Relaxed structures: Mg2PBr

In Mg2PBr, every Br atom was replaced by Cl or I. Each began in the structure of Mg2PBr, and the atoms and the lattice relaxed within its symmetry.

Mg2PI (R3m), held on the lattice of Mg2PBr, relaxed in PBE+D3(BJ) (VASP):
{"group": "R3m", "cell": {"a": 4.236, "c": 20.429}, "sites": [["I", "3a", 0, 0, 0.3811], ["Mg", "3a", 0, 0, 0.5277], ["Mg", "3a", 0, 0, 0.9781], ["P", "3a", 0, 0, 0.8631]]}
